Relaxed structures: Zr2Pt3S3Se7

One point defect at a time was put into Zr2Pt3S3Se7: Zr vacancy (next to 6 Se); Pt vacancy (site 1 of 3). The perfect cell has 45 atoms. Its lattice was held, and the atoms relaxed.

Zr2Pt3S3Se7 (P3m1), relaxed in PBE+D3(BJ) (VASP):
{"group": "P3m1", "cell": {"a": 3.697, "c": 26.451}, "sites": [["Pt", "1a", 0, 0, 0.0152], ["Pt", "1a", 0, 0, 0.2026], ["Pt", "1a", 0, 0, 0.3803], ["S", "1c", "2/3", "1/3", 0.3364], ["S", "1c", "2/3", "1/3", 0.5291], ["S", "1c", "2/3", "1/3", 0.9708], ["Se", "1b", "1/3", "2/3", 0.0639], ["Se", "1b", "1/3", "2/3", 0.2524], ["Se", "1b", "1/3", "2/3", 0.4297], ["Se", "1b", "1/3", "2/3", 0.645], ["Se", "1b", "1/3", "2/3", 0.8741], ["Se", "1c", "2/3", "1/3", 0.1529], ["Se", "1c", "2/3", "1/3", 0.7517], ["Zr", "1a", 0, 0, 0.5832], ["Zr", "1a", 0, 0, 0.8128]]}

A neutral Zr vacancy (next to 6 Se) in Zr2Pt3S3Se7 (P3m1), 45-atom cell, relaxed in r2SCAN+D3(BJ) (VASP):
{"group": "P31m", "cell": {"a": 6.403, "c": 27.733}, "sites": [["Pt", "1a", 0, 0, 0.6165], ["Pt", "1a", 0, 0, 0.7998], ["Pt", "1a", 0, 0, 0.9951], ["Pt", "2b", "1/3", "2/3", 0.6165], ["Pt", "2b", "1/3", "2/3", 0.7998], ["Pt", "2b", "1/3", "2/3", 0.9945], ["S", "3c", 0, 0.333, 0.4612], ["S", "3c", 0, 0.3334, 0.6586], ["S", "3c", 0, 0.3359, 0.0374], ["Se", "3c", 0, 0.3229, 0.2398], ["Se", "3c", 0, 0.3335, 0.8473], ["Se", "3c", 0, 0.6639, 0.1274], ["Se", "3c", 0, 0.6661, 0.3512], ["Se", "3c", 0, 0.6667, 0.5695], ["Se", "3c", 0, 0.6668, 0.7524], ["Se", "3c", 0, 0.6675, 0.9481], ["Zr", "1a", 0, 0, 0.4096], ["Zr", "2b", "1/3", "2/3", 0.1861], ["Zr", "2b", "1/3", "2/3", 0.4098]]}

A neutral Zr vacancy (next to 6 Se) in Zr2Pt3S3Se7 (P3m1), 45-atom cell, relaxed in PBE+D3(BJ) (VASP):
{"group": "P31m", "cell": {"a": 6.404, "c": 26.451}, "sites": [["Pt", "1a", 0, 0, 0.6196], ["Pt", "1a", 0, 0, 0.8011], ["Pt", "1a", 0, 0, 0.9926], ["Pt", "2b", "1/3", "2/3", 0.6196], ["Pt", "2b", "1/3", "2/3", 0.8011], ["Pt", "2b", "1/3", "2/3", 0.9915], ["S", "3c", 0, 0.3329, 0.4655], ["S", "3c", 0, 0.3334, 0.6637], ["S", "3c", 0, 0.3388, 0.0373], ["Se", "3c", 0, 0.3133, 0.239], ["Se", "3c", 0, 0.3336, 0.8512], ["Se", "3c", 0, 0.6521, 0.1205], ["Se", "3c", 0, 0.6658, 0.3494], ["Se", "3c", 0, 0.6667, 0.5699], ["Se", "3c", 0, 0.6669, 0.7511], ["Se", "3c", 0, 0.6677, 0.9429], ["Zr", "1a", 0, 0, 0.4111], ["Zr", "2b", "1/3", "2/3", 0.1851], ["Zr", "2b", "1/3", "2/3", 0.4113]]}

A neutral Pt vacancy (site 1 of 3) in Zr2Pt3S3Se7 (P3m1), 45-atom cell, relaxed in r2SCAN+D3(BJ) (VASP):
{"group": "P31m", "cell": {"a": 6.403, "c": 27.733}, "sites": [["Pt", "1a", 0, 0, 0.6218], ["Pt", "1a", 0, 0, 0.8046], ["Pt", "2b", "1/3", "2/3", 0.6219], ["Pt", "2b", "1/3", "2/3", 0.8047], ["Pt", "2b", "1/3", "2/3", 0.9834], ["S", "3c", 0, 0.3333, 0.664], ["S", "3c", 0, 0.3333, 0.4641], ["S", "3c", 0, 0.366, 0.0269], ["Se", "3c", 0, 0.3328, 0.2403], ["Se", "3c", 0, 0.3355, 0.8526], ["Se", "3c", 0, 0.6657, 0.9359], ["Se", "3c", 0, 0.6658, 0.1241], ["Se", "3c", 0, 0.6666, 0.3542], ["Se", "3c", 0, 0.6668, 0.5748], ["Se", "3c", 0, 0.667, 0.7574], ["Zr", "1a", 0, 0, 0.1821], ["Zr", "1a", 0, 0, 0.4129], ["Zr", "2b", "1/3", "2/3", 0.1824], ["Zr", "2b", "1/3", "2/3", 0.413]]}

A neutral Pt vacancy (site 1 of 3) in Zr2Pt3S3Se7 (P3m1), 45-atom cell, relaxed in PBE+D3(BJ) (VASP):
{"group": "P31m", "cell": {"a": 6.404, "c": 26.451}, "sites": [["Pt", "1a", 0, 0, 0.6224], ["Pt", "1a", 0, 0, 0.8015], ["Pt", "2b", "1/3", "2/3", 0.6225], ["Pt", "2b", "1/3", "2/3", 0.8014], ["Pt", "2b", "1/3", "2/3", 0.9842], ["S", "3c", 0, 0.3332, 0.4689], ["S", "3c", 0, 0.3334, 0.6666], ["S", "3c", 0, 0.3583, 0.0284], ["Se", "3c", 0, 0.3323, 0.2437], ["Se", "3c", 0, 0.3368, 0.8525], ["Se", "3c", 0, 0.6643, 0.1209], ["Se", "3c", 0, 0.6665, 0.3529], ["Se", "3c", 0, 0.6669, 0.573], ["Se", "3c", 0, 0.6675, 0.752], ["Se", "3c", 0, 0.6719, 0.935], ["Zr", "1a", 0, 0, 0.1825], ["Zr", "1a", 0, 0, 0.4149], ["Zr", "2b", "1/3", "2/3", 0.183], ["Zr", "2b", "1/3", "2/3", 0.415]]}
